Relaxed structures: Na2H6SeSO10

In Na2H6SeSO10, one Na atom in 4 (site 1 of 2) was replaced by K, Hg or Pb. All runs used one cell of 40 atoms, in which the atoms and the lattice relaxed.

Hg substituting for Na (site 1 of 2) in Na2H6SeSO10 (P1), 1 in 4, spin-polarized, relaxed in r2SCAN:
40
Lattice="0.0376 7.8908 -0.0582 -8.124 -0.0353 0.0152 0.2502 -3.9992 7.2709" pbc="T T T"
H -2.881 3.691 0.012
Na -7.893 4.141 0.01
H -7.106 7.387 0.14
O -3.904 2.579 0.815
O -8.047 6.373 0.973
O -1.821 0.098 1.067
O -5.705 4.204 1.074
H -4.929 5.82 1.255
H -0.935 1.902 1.388
O -4.441 6.627 1.511
O -0.496 2.697 1.732
S -4.963 3.101 1.681
S -1.092 -0.943 1.778
H -3.598 6.304 1.891
H -7.733 2.365 2.021
O -5.843 2.074 2.211
O -1.9 5.883 2.245
O -4.132 3.706 2.892
O -0.391 -0.246 3.003
Hg -5.841 -0.412 3.515
H -0.978 0.393 3.52
Na -1.671 3.766 3.492
H -4.723 4.141 3.577
O -1.628 1.505 4.466
O -3.552 -0.394 4.7
O -7.68 3.579 4.682
O -5.401 5.077 4.752
H -2.802 -2.001 5.099
H -7.015 1.928 5.078
O -2.338 -2.799 5.416
Se -2.843 0.905 5.376
O -6.555 1.171 5.494
Se -6.807 4.684 5.494
H -1.469 -2.474 5.708
H -5.657 1.5 5.691
O -3.888 2.05 5.847
O -7.74 -1.93 6
O -2.005 0.297 6.789
O -6.165 3.941 6.929
Na -3.673 -3.715 7.147

Hg substituting for Na (site 1 of 2) in Na2H6SeSO10 (P1), 1 in 4, spin-polarized, relaxed in PBEsol:
40
Lattice="0.0135 7.9223 -0.0642 -7.9957 -0.0128 -0.2001 0.4505 -4.021 7.4665" pbc="T T T"
Na -7.785 4.185 -0.201
H -6.992 7.479 -0.093
H -2.882 3.67 -0.029
O -3.783 2.645 0.717
O -7.856 6.507 0.698
O -5.577 4.302 1.003
O -1.707 0.224 1.143
H -4.849 5.835 1.248
H -0.897 1.895 1.446
O -4.35 6.671 1.466
S -4.862 3.158 1.591
S -0.984 -0.877 1.79
H -7.527 2.415 1.807
O -0.445 2.719 1.752
H -3.47 6.363 1.827
O -5.779 2.1 2.016
O -1.845 5.957 2.18
O -4.07 3.681 2.85
O -0.253 -0.283 3.045
Hg -5.585 -0.294 3.49
H -4.677 4.207 3.523
H -0.836 0.367 3.628
Na -1.594 3.73 3.554
O -1.452 1.389 4.501
O -5.298 5.131 4.514
O -7.488 3.488 4.693
O -3.417 -0.488 4.885
H -6.739 1.974 5.079
H -2.654 -2.018 5.2
Se -6.621 4.686 5.399
O -2.166 -2.837 5.478
Se -2.649 0.83 5.49
O -6.251 1.193 5.465
H -5.335 1.53 5.67
H -1.277 -2.501 5.761
O -7.565 -1.96 5.882
O -3.668 2.037 5.908
O -5.869 4.047 6.837
O -1.795 0.284 6.917
Na -3.364 -3.736 7.303

Pb substituting for Na (site 1 of 2) in Na2H6SeSO10 (P1), 1 in 4, spin-polarized, relaxed in r2SCAN:
40
Lattice="-0.2159 7.9449 0.0082 -7.9607 0.22 -0.0629 0.4393 -3.9752 7.1526" pbc="T T T"
Na -7.806 4.493 0.088
H -7.066 7.787 0.194
O -1.498 0.122 0.911
O -3.877 2.412 0.875
O -5.594 4.151 0.949
O -7.736 6.824 1.101
H -4.956 5.921 1.304
H -0.983 1.896 1.45
O -4.502 6.724 1.616
S -4.894 3.083 1.66
S -0.845 -0.862 1.786
O -0.559 2.711 1.779
H -3.607 6.409 1.878
H -7.652 2.626 2.033
O -1.917 5.913 2.035
O -5.842 2.164 2.306
O -4.068 3.765 2.811
O -0.473 -0.215 3.083
Pb -5.879 -0.174 3.501
Na -1.779 3.899 3.452
H -4.677 4.245 3.459
H -1.389 0.868 3.936
O -1.868 1.645 4.343
O -5.495 5.253 4.331
O -3.831 -0.116 4.793
O -7.799 3.885 4.828
H -2.876 -1.816 4.914
H -7.049 2.26 5.021
O -2.252 -2.531 5.136
O -6.47 1.52 5.303
H -1.454 -2.038 5.385
Se -6.757 5.012 5.358
H -5.582 1.934 5.464
O -7.222 -1.478 5.608
Se -2.996 1.1 5.573
O -3.983 2.47 5.561
O -1.531 -0.057 6.414
O -5.793 -3.503 6.785
Na -3.214 -3.666 6.991
H -2.057 -0.538 7.082

Pb substituting for Na (site 1 of 2) in Na2H6SeSO10 (P1), 1 in 4, spin-polarized, relaxed in PBEsol:
40
Lattice="-0.204 7.919 0.0232 -7.925 0.2084 -0.1687 0.5266 -3.9458 7.2541" pbc="T T T"
Na -7.786 4.463 -0.036
H -7.096 7.725 0.161
O -3.828 2.432 0.837
O -5.534 4.2 0.947
O -1.484 0.242 0.97
O -7.685 6.854 0.97
H -4.899 5.865 1.311
H -0.933 1.905 1.479
S -4.851 3.095 1.64
O -4.455 6.703 1.6
S -0.829 -0.785 1.801
O -0.5 2.734 1.808
H -7.534 2.635 1.94
H -3.534 6.411 1.864
O -1.895 5.958 2.043
O -5.828 2.149 2.223
O -4.042 3.72 2.83
O -0.403 -0.191 3.114
Pb -5.778 -0.174 3.511
Na -1.729 3.867 3.505
H -4.666 4.257 3.478
H -1.279 0.82 3.951
O -5.388 5.233 4.297
O -1.761 1.605 4.398
O -3.735 -0.182 4.809
O -7.673 3.802 4.811
H -2.787 -1.778 4.956
H -6.897 2.278 5.007
O -2.164 -2.518 5.176
O -6.326 1.506 5.289
Se -6.656 4.97 5.342
H -1.35 -2.031 5.443
O -7.175 -1.485 5.497
H -5.408 1.907 5.469
Se -2.901 1.044 5.613
O -3.9 2.426 5.608
O -1.479 -0.078 6.513
O -5.724 -3.453 6.776
Na -3.155 -3.643 7.033
H -2.044 -0.568 7.171
